Relaxed structures: Sr2CaAg6

Films of Sr2CaAg6 with (10-10) faces were cut to different thicknesses. Each has the bulk's composition, and bare surfaces. Indices refer to the conventional cell of the ordered crystal (P6/mmm). On the hexagonal axes of the simpler crystal in which Ca and Sr aren't told apart, (10-10) is of the type {11-20}. The in-plane lattice was held at the bulk's, and all atoms relaxed.

Sr2CaAg6 (P6/mmm), relaxed in PBEsol (GPAW):
{"group": "P6/mmm", "cell": {"a": 8.16, "c": 3.832}, "sites": [["Ag", "6k", 0, 0.3312, 0.5], ["Ca", "1a", 0, 0, 0], ["Sr", "2c", "1/3", "2/3", 0]]}

The (10-10) surface of Sr2CaAg6 (P6/mmm), 7.1 Å film, relaxed in r2SCAN (VASP):
9
Lattice="8.2238 0 0 0 3.9429 0 0 0 17.7114" pbc="T T F"
Ag 2.763 1.971 6.531
Ag 5.461 1.971 6.531
Sr 0 0 6.633
Ca 4.112 0 8.856
Ag 1.384 1.971 8.856
Ag 6.839 1.971 8.856
Sr 0 0 11.078
Ag 2.763 1.971 11.181
Ag 5.461 1.971 11.181

The (10-10) surface of Sr2CaAg6 (P6/mmm), 7.1 Å film, relaxed in PBEsol (GPAW):
9
Lattice="8.1603 0 0 0 3.8322 0 0 0 17.7114" pbc="T T F"
Ag 2.743 1.916 6.549
Ag 5.417 1.916 6.549
Sr 0 0 6.645
Ca 4.08 0 8.856
Ag 1.373 1.916 8.856
Ag 6.787 1.916 8.856
Sr 0 0 11.066
Ag 2.743 1.916 11.163
Ag 5.417 1.916 11.163

The (10-10) surface of Sr2CaAg6 (P6/mmm), 14.1 Å film, relaxed in r2SCAN (VASP):
18
Lattice="8.2238 0 0 0 3.9429 0 0 0 24.7784" pbc="T T F"
Ag 2.756 1.971 6.48
Ag 5.468 1.971 6.48
Sr 0 0 6.642
Ca 4.112 0 8.805
Ag 1.396 1.971 8.832
Ag 6.828 1.971 8.832
Sr 0 0 11.186
Ag 2.75 1.971 11.183
Ag 5.474 1.971 11.183
Sr 4.112 0 13.592
Ag 1.362 1.971 13.596
Ag 6.862 1.971 13.596
Ag 2.716 1.971 15.947
Ag 5.508 1.971 15.947
Ca 0 0 15.973
Sr 4.112 0 18.136
Ag 1.356 1.971 18.298
Ag 6.868 1.971 18.298

The (10-10) surface of Sr2CaAg6 (P6/mmm), 14.1 Å film, relaxed in PBEsol (GPAW):
18
Lattice="8.1603 0 0 0 3.8322 0 0 0 24.7784" pbc="T T F"
Ag 2.738 1.916 6.536
Ag 5.422 1.916 6.536
Sr 0 0 6.679
Ca 4.08 0 8.84
Ag 1.382 1.916 8.861
Ag 6.778 1.916 8.861
Sr 0 0 11.201
Ag 2.728 1.916 11.193
Ag 5.432 1.916 11.193
Sr 4.08 0 13.577
Ag 1.352 1.916 13.585
Ag 6.808 1.916 13.585
Ca 0 0 15.939
Ag 2.698 1.916 15.917
Ag 5.462 1.916 15.917
Sr 4.08 0 18.099
Ag 1.342 1.916 18.242
Ag 6.819 1.916 18.242

The (10-10) surface of Sr2CaAg6 (P6/mmm), 21.2 Å film, relaxed in r2SCAN (VASP):
27
Lattice="8.2238 0 0 0 3.9429 0 0 0 31.8455" pbc="T T F"
Ag 2.754 1.971 6.452
Ag 5.469 1.971 6.452
Sr 0 0 6.61
Ca 4.112 0 8.757
Ag 1.395 1.971 8.809
Ag 6.828 1.971 8.809
Sr 0 0 11.171
Ag 2.752 1.971 11.158
Ag 5.472 1.971 11.158
Sr 4.112 0 13.569
Ag 1.362 1.971 13.565
Ag 6.862 1.971 13.565
Ca 0 0 15.923
Ag 2.722 1.971 15.923
Ag 5.502 1.971 15.923
Sr 4.112 0 18.276
Ag 1.362 1.971 18.28
Ag 6.862 1.971 18.28
Sr 0 0 20.674
Ag 2.752 1.971 20.688
Ag 5.472 1.971 20.688
Ag 1.395 1.971 23.036
Ag 6.828 1.971 23.036
Ca 4.112 0 23.089
Sr 0 0 25.236
Ag 2.754 1.971 25.393
Ag 5.469 1.971 25.393

The (10-10) surface of Sr2CaAg6 (P6/mmm), 21.2 Å film, relaxed in PBEsol (GPAW):
27
Lattice="8.1603 0 0 0 3.8322 0 0 0 31.8455" pbc="T T F"
Ag 2.737 1.916 6.526
Ag 5.423 1.916 6.526
Sr 0 0 6.67
Ca 4.08 0 8.813
Ag 1.382 1.916 8.859
Ag 6.778 1.916 8.859
Sr 0 0 11.21
Ag 2.73 1.916 11.192
Ag 5.431 1.916 11.192
Sr 4.08 0 13.584
Ag 1.353 1.916 13.581
Ag 6.807 1.916 13.581
Ca 0 0 15.923
Ag 2.701 1.916 15.923
Ag 5.459 1.916 15.923
Sr 4.08 0 18.261
Ag 1.353 1.916 18.264
Ag 6.807 1.916 18.264
Sr 0 0 20.635
Ag 2.73 1.916 20.653
Ag 5.431 1.916 20.653
Ca 4.08 0 23.032
Ag 1.382 1.916 22.987
Ag 6.778 1.916 22.987
Sr 0 0 25.175
Ag 2.737 1.916 25.32
Ag 5.423 1.916 25.32
